Relaxed structures: SrPdIn4

In SrPdIn4, a fraction x of the In atoms was replaced by Ga. Every composition used one cell of 12 atoms with 8 of these sites, and the atoms and the lattice relaxed.

SrPdIn4 (Cmcm), relaxed in r2SCAN (our DFT code):
{"group": "Cmcm", "cell": {"a": 4.601, "b": 17.171, "c": 7.502}, "sites": [["In", "4a", 0, 0, 0], ["In", "4c", 0, 0.4307, 0.25], ["In", "8f", 0, 0.1851, 0.5512], ["Pd", "4c", 0, 0.2752, 0.25], ["Sr", "4c", 0, 0.3762, 0.75]]}

SrPdIn4 (Cmcm), relaxed in PBEsol (our DFT code):
{"group": "Cmcm", "cell": {"a": 4.565, "b": 17.024, "c": 7.403}, "sites": [["In", "4a", 0, 0, 0], ["In", "4c", 0, 0.4316, 0.25], ["In", "8f", 0, 0.1844, 0.5504], ["Pd", "4c", 0, 0.2755, 0.25], ["Sr", "4c", 0, 0.3757, 0.75]]}

SrPdIn4 (Cmcm), relaxed in SOGGA11 (VASP):
{"group": "Cmcm", "cell": {"a": 4.677, "b": 17.564, "c": 7.72}, "sites": [["In", "4a", 0, 0, 0], ["In", "4c", 0, 0.4296, 0.25], ["In", "8f", 0, 0.1865, 0.5521], ["Pd", "4c", 0, 0.2753, 0.25], ["Sr", "4c", 0, 0.3772, 0.75]]}

SrPdIn4 (Cmcm), relaxed in r2SCAN+SOC (our DFT code):
{"group": "Cmcm", "cell": {"a": 4.599, "b": 17.163, "c": 7.499}, "sites": [["In", "4a", 0, 0, 0], ["In", "4c", 0, 0.4307, 0.25], ["In", "8f", 0, 0.1852, 0.5513], ["Pd", "4c", 0, 0.2753, 0.25], ["Sr", "4c", 0, 0.3762, 0.75]]}

SrPdIn4 (Cmcm), relaxed in HSE12s (our DFT code):
{"group": "Cmcm", "cell": {"a": 4.603, "b": 17.172, "c": 7.539}, "sites": [["In", "4a", 0, 0, 0], ["In", "4c", 0, 0.4298, 0.25], ["In", "8f", 0, 0.1854, 0.5521], ["Pd", "4c", 0, 0.2744, 0.25], ["Sr", "4c", 0, 0.3762, 0.75]]}

SrPdIn4 (Cmcm), relaxed in HSE06 (our DFT code):
{"group": "Cmcm", "cell": {"a": 4.608, "b": 17.173, "c": 7.528}, "sites": [["In", "4a", 0, 0, 0], ["In", "4c", 0, 0.4302, 0.25], ["In", "8f", 0, 0.1852, 0.5518], ["Pd", "4c", 0, 0.2747, 0.25], ["Sr", "4c", 0, 0.3758, 0.75]]}

SrPdIn4 (Cmcm), relaxed in LDA (SIESTA):
{"group": "Cmcm", "cell": {"a": 4.524, "b": 16.782, "c": 7.349}, "sites": [["In", "4a", 0, 0, 0], ["In", "4c", 0, 0.4335, 0.25], ["In", "8f", 0, 0.1831, 0.5498], ["Pd", "4c", 0, 0.2758, 0.25], ["Sr", "4c", 0, 0.3739, 0.75]]}

SrPdIn3Ga (Cm), relaxed in PBEsol (our DFT code):
{"group": "Cm", "cell": {"a": 16.794, "b": 4.512, "c": 7.214, "beta": 90.56}, "sites": [["Ga", "2a", 0.1914, 0, 0.5488], ["Ga", "2a", 0.4275, 0, 0.2529], ["In", "2a", 0.0025, 0, 0.4921], ["In", "2a", 0.0664, 0.5, 0.7536], ["In", "2a", 0.1823, 0, 0.9436], ["In", "2a", 0.3132, 0.5, 0.0437], ["In", "2a", 0.3219, 0.5, 0.4464], ["In", "2a", 0.4964, 0.5, 0.0196], ["Pd", "2a", 0.2221, 0.5, 0.731], ["Pd", "2a", 0.2773, 0, 0.2547], ["Sr", "2a", 0.1231, 0.5, 0.2646], ["Sr", "2a", 0.3758, 0, 0.749]]}

SrPdIn2Ga2 (Cmc21), relaxed in PBEsol (our DFT code):
{"group": "Cmc2_1", "cell": {"a": 4.418, "b": 16.7, "c": 7.075}, "sites": [["Ga", "4a", 0, 0.0048, 0.9964], ["Ga", "4a", 0, 0.1943, 0.9521], ["In", "4a", 0, 0.1743, 0.5569], ["In", "4a", 0, 0.4347, 0.2521], ["Pd", "4a", 0, 0.2753, 0.2602], ["Sr", "4a", 0, 0.3753, 0.7324]]}

SrPdIn2Ga2 (Cmc21), relaxed in SOGGA11 (VASP):
{"group": "Cmc2_1", "cell": {"a": 4.479, "b": 17.445, "c": 7.381}, "sites": [["Ga", "4a", 0, 0.0001, 0.4922], ["Ga", "4a", 0, 0.2031, 0.9529], ["In", "4a", 0, 0.1763, 0.56], ["In", "4a", 0, 0.4322, 0.2531], ["Pd", "4a", 0, 0.2758, 0.2649], ["Sr", "4a", 0, 0.3781, 0.7268]]}

SrPdIn2Ga2 (Cmc21), relaxed in r2SCAN+SOC (our DFT code):
{"group": "Cmc2_1", "cell": {"a": 4.437, "b": 16.884, "c": 7.168}, "sites": [["Ga", "4a", 0, 0.0025, 0.9957], ["Ga", "4a", 0, 0.197, 0.9506], ["In", "4a", 0, 0.1752, 0.5577], ["In", "4a", 0, 0.4337, 0.2547], ["Pd", "4a", 0, 0.2752, 0.2605], ["Sr", "4a", 0, 0.3764, 0.7307]]}

SrPdIn2Ga2 (Cmc21), relaxed in HSE12s (our DFT code):
{"group": "Cmc2_1", "cell": {"a": 4.459, "b": 16.861, "c": 7.2}, "sites": [["Ga", "4a", 0, 0.0034, 0.9952], ["Ga", "4a", 0, 0.1948, 0.9504], ["In", "4a", 0, 0.1766, 0.5583], ["In", "4a", 0, 0.4326, 0.2535], ["Pd", "4a", 0, 0.2743, 0.2588], ["Sr", "4a", 0, 0.3761, 0.7337]]}

SrPdIn2Ga2 (Cmc21), relaxed in HSE06 (our DFT code):
{"group": "Cmc2_1", "cell": {"a": 4.461, "b": 16.866, "c": 7.191}, "sites": [["Ga", "4a", 0, 0.0037, 0.9956], ["Ga", "4a", 0, 0.195, 0.9507], ["In", "4a", 0, 0.176, 0.5581], ["In", "4a", 0, 0.433, 0.2532], ["Pd", "4a", 0, 0.2746, 0.2593], ["Sr", "4a", 0, 0.3758, 0.7332]]}

SrPdIn2Ga2 (Cmc21), relaxed in LDA (SIESTA):
{"group": "Cmc2_1", "cell": {"a": 4.386, "b": 16.471, "c": 7.017}, "sites": [["Ga", "4a", 0, 0.0055, 0.9972], ["Ga", "4a", 0, 0.1929, 0.9523], ["In", "4a", 0, 0.1728, 0.5561], ["In", "4a", 0, 0.4361, 0.2524], ["Pd", "4a", 0, 0.2753, 0.26], ["Sr", "4a", 0, 0.3736, 0.7321]]}

SrPdInGa3 (Cmcm), unstable to distortion according to a learned potential, relaxed in PBEsol (our DFT code):
{"group": "Cmcm", "cell": {"a": 4.34, "b": 16.5, "c": 6.828}, "sites": [["Ga", "4a", 0, 0, 0], ["Ga", "8f", 0, 0.1858, 0.5562], ["In", "4c", 0, 0.4331, 0.25], ["Pd", "4c", 0, 0.2736, 0.25], ["Sr", "4c", 0, 0.3753, 0.75]]}

SrPdGa4 (Cmcm), relaxed in PBEsol (our DFT code):
{"group": "Cmcm", "cell": {"a": 4.316, "b": 15.9, "c": 6.679}, "sites": [["Ga", "4a", 0, 0, 0], ["Ga", "4c", 0, 0.433, 0.25], ["Ga", "8f", 0, 0.181, 0.5535], ["Pd", "4c", 0, 0.2783, 0.25], ["Sr", "4c", 0, 0.3782, 0.75]]}

SrPdGa4 (Cmcm), relaxed in SOGGA11 (VASP):
{"group": "Cmcm", "cell": {"a": 4.401, "b": 16.417, "c": 6.964}, "sites": [["Ga", "4a", 0, 0, 0], ["Ga", "4c", 0, 0.4315, 0.25], ["Ga", "8f", 0, 0.185, 0.5552], ["Pd", "4c", 0, 0.2797, 0.25], ["Sr", "4c", 0, 0.3791, 0.75]]}

SrPdGa4 (Cmcm), relaxed in r2SCAN+SOC (our DFT code):
{"group": "Cmcm", "cell": {"a": 4.344, "b": 16.016, "c": 6.756}, "sites": [["Ga", "4a", 0, 0, 0], ["Ga", "4c", 0, 0.4321, 0.25], ["Ga", "8f", 0, 0.1818, 0.5552], ["Pd", "4c", 0, 0.2784, 0.25], ["Sr", "4c", 0, 0.3785, 0.75]]}

SrPdGa4 (Cmcm), relaxed in HSE12s (our DFT code):
{"group": "Cmcm", "cell": {"a": 4.346, "b": 16.057, "c": 6.81}, "sites": [["Ga", "4a", 0, 0, 0], ["Ga", "4c", 0, 0.431, 0.25], ["Ga", "8f", 0, 0.1825, 0.5552], ["Pd", "4c", 0, 0.2776, 0.25], ["Sr", "4c", 0, 0.3783, 0.75]]}

SrPdGa4 (Cmcm), relaxed in HSE06 (our DFT code):
{"group": "Cmcm", "cell": {"a": 4.35, "b": 16.055, "c": 6.799}, "sites": [["Ga", "4a", 0, 0, 0], ["Ga", "4c", 0, 0.4314, 0.25], ["Ga", "8f", 0, 0.1822, 0.555], ["Pd", "4c", 0, 0.2778, 0.25], ["Sr", "4c", 0, 0.3781, 0.75]]}
